Relaxed structures: NbSe2

The amount of Pb in NbSe2 was varied, by putting it in place of one Nb atom in cells of 27 and 12 atoms. In each cell the atoms and the lattice relaxed.

Pb substituting for Nb in NbSe2 (P-3m1), 11.1% Pb, relaxed in r2SCAN+rVV10:
{"group": "R3m", "cell": {"a": 10.803, "c": 18.39}, "sites": [["Nb", "3a", 0, 0, 0.344], ["Nb", "3a", 0, 0, 0.6678], ["Nb", "18c", 0.0312, 0.3588, 0.3327], ["Pb", "3a", 0, 0, 0.9841], ["Se", "9b", 0.0751, 0.5375, 0.5836], ["Se", "9b", 0.1083, 0.2165, 0.573], ["Se", "9b", 0.1086, 0.2173, 0.2489], ["Se", "9b", 0.2137, 0.4274, 0.7494], ["Se", "9b", 0.2139, 0.107, 0.7622], ["Se", "9b", 0.2185, 0.4371, 0.0824]]}

Pb substituting for Nb in NbSe2 (P-3m1), 11.1% Pb, relaxed in rVV10:
{"group": "R3m", "cell": {"a": 10.95, "c": 18.447}, "sites": [["Nb", "3a", 0, 0, 0.3461], ["Nb", "3a", 0, 0, 0.6681], ["Nb", "18c", 0.0333, 0.3613, 0.3333], ["Pb", "3a", 0, 0, 0.9826], ["Se", "9b", 0.0716, 0.5358, 0.5827], ["Se", "9b", 0.1079, 0.2159, 0.5714], ["Se", "9b", 0.1086, 0.2173, 0.2486], ["Se", "9b", 0.2131, 0.1065, 0.7646], ["Se", "9b", 0.2131, 0.4262, 0.7513], ["Se", "9b", 0.218, 0.4359, 0.0837]]}

Pb substituting for Nb in NbSe2 (P-3m1), 25% Pb, relaxed in r2SCAN+rVV10:
{"group": "P-3m1", "cell": {"a": 7.499, "c": 6.036}, "sites": [["Nb", "3e", 0, 0.5, 0], ["Pb", "1a", 0, 0, 0], ["Se", "2d", "1/3", "2/3", 0.2552], ["Se", "6i", 0.1815, 0.3631, 0.7415]]}

Pb substituting for Nb in NbSe2 (P-3m1), 25% Pb, relaxed in rVV10:
{"group": "P-3m1", "cell": {"a": 7.614, "c": 6.023}, "sites": [["Nb", "3e", 0, 0.5, 0], ["Pb", "1a", 0, 0, 0], ["Se", "2d", "1/3", "2/3", 0.7405], ["Se", "6i", 0.1825, 0.3649, 0.2644]]}
